Relaxed structures: Sr4As2O

In Sr4As2O, every As atom was replaced by N, Sb or Bi. Each began in the structure of Sr4As2O, and the atoms and the lattice relaxed within its symmetry.

Sr4N2O (I4/mmm), unstable to distortion according to a learned potential, relaxed in PBE (VASP):
{"group": "I4/mmm", "cell": {"a": 4.718, "c": 13.84}, "sites": [["N", "4e", 0, 0, 0.1297], ["O", "2b", 0, 0, 0.5], ["Sr", "4c", 0, 0.5, 0], ["Sr", "4e", 0, 0, 0.3067]]}

Sr4Sb2O (I4/mmm), held on the lattice of Sr4As2O, relaxed in PBE (VASP):
{"group": "I4/mmm", "cell": {"a": 4.883, "c": 16.454}, "sites": [["O", "2b", 0, 0, 0.5], ["Sb", "4e", 0, 0, 0.1391], ["Sr", "4c", 0, 0.5, 0], ["Sr", "4e", 0, 0, 0.3323]]}
